Relaxed structures: In2Al3N5

Biaxial strain was applied to In2Al3N5 in the (0001) plane. Positive strain is tensile. Indices refer to the conventional cell of the ordered crystal (R3m). The atoms and the rest of the lattice relaxed, so that the only stress is the imposed one.

In2Al3N5 (R3m), relaxed in r2SCAN+D3(BJ):
{"group": "R3m", "cell": {"a": 3.245, "c": 40.402}, "sites": [["Al", "3a", 0, 0, 0.2023], ["Al", "3a", 0, 0, 0.3997], ["Al", "3a", 0, 0, 0.5969], ["In", "3a", 0, 0, 0.8007], ["In", "3a", 0, 0, 0.9981], ["N", "3a", 0, 0, 0.1566], ["N", "3a", 0, 0, 0.3539], ["N", "3a", 0, 0, 0.5504], ["N", "3a", 0, 0, 0.747], ["N", "3a", 0, 0, 0.9444]]}

In2Al3N5 (R3m), -1% biaxial strain in the (0001) plane, relaxed in r2SCAN:
{"group": "R3m", "cell": {"a": 3.224, "c": 40.695}, "sites": [["Al", "3a", 0, 0, 0.4032], ["Al", "3a", 0, 0, 0.6004], ["Al", "3a", 0, 0, 0.7977], ["In", "3a", 0, 0, 0.0022], ["In", "3a", 0, 0, 0.1995], ["N", "3a", 0, 0, 0.0556], ["N", "3a", 0, 0, 0.2529], ["N", "3a", 0, 0, 0.4495], ["N", "3a", 0, 0, 0.6459], ["N", "3a", 0, 0, 0.8432]]}

In2Al3N5 (R3m), +1% biaxial strain in the (0001) plane, relaxed in r2SCAN:
{"group": "R3m", "cell": {"a": 3.289, "c": 40.323}, "sites": [["Al", "3a", 0, 0, 0.403], ["Al", "3a", 0, 0, 0.6002], ["Al", "3a", 0, 0, 0.7977], ["In", "3a", 0, 0, 0.0016], ["In", "3a", 0, 0, 0.199], ["N", "3a", 0, 0, 0.0557], ["N", "3a", 0, 0, 0.2531], ["N", "3a", 0, 0, 0.4498], ["N", "3a", 0, 0, 0.6463], ["N", "3a", 0, 0, 0.8437]]}

In2Al3N5 (R3m), +2% biaxial strain in the (0001) plane, relaxed in r2SCAN:
{"group": "R3m", "cell": {"a": 3.321, "c": 40.14}, "sites": [["Al", "3a", 0, 0, 0.2024], ["Al", "3a", 0, 0, 0.3998], ["Al", "3a", 0, 0, 0.5971], ["In", "3a", 0, 0, 0.8012], ["In", "3a", 0, 0, 0.9987], ["N", "3a", 0, 0, 0.1561], ["N", "3a", 0, 0, 0.3535], ["N", "3a", 0, 0, 0.5501], ["N", "3a", 0, 0, 0.7468], ["N", "3a", 0, 0, 0.9443]]}

In2Al3N5 (R3m), +2% biaxial strain in the (0001) plane, relaxed in r2SCAN+D3(BJ):
{"group": "R3m", "cell": {"a": 3.31, "c": 40.029}, "sites": [["Al", "3a", 0, 0, 0.2024], ["Al", "3a", 0, 0, 0.3999], ["Al", "3a", 0, 0, 0.5971], ["In", "3a", 0, 0, 0.8012], ["In", "3a", 0, 0, 0.9986], ["N", "3a", 0, 0, 0.1561], ["N", "3a", 0, 0, 0.3535], ["N", "3a", 0, 0, 0.5501], ["N", "3a", 0, 0, 0.7468], ["N", "3a", 0, 0, 0.9442]]}

In2Al3N5 (R3m), +2% biaxial strain in the (0001) plane, other dimensions held, relaxed in r2SCAN:
{"group": "R3m", "cell": {"a": 3.321, "c": 40.509}, "sites": [["Al", "3a", 0, 0, 0.2023], ["Al", "3a", 0, 0, 0.3997], ["Al", "3a", 0, 0, 0.597], ["In", "3a", 0, 0, 0.8011], ["In", "3a", 0, 0, 0.9986], ["N", "3a", 0, 0, 0.1562], ["N", "3a", 0, 0, 0.3536], ["N", "3a", 0, 0, 0.5502], ["N", "3a", 0, 0, 0.7469], ["N", "3a", 0, 0, 0.9443]]}
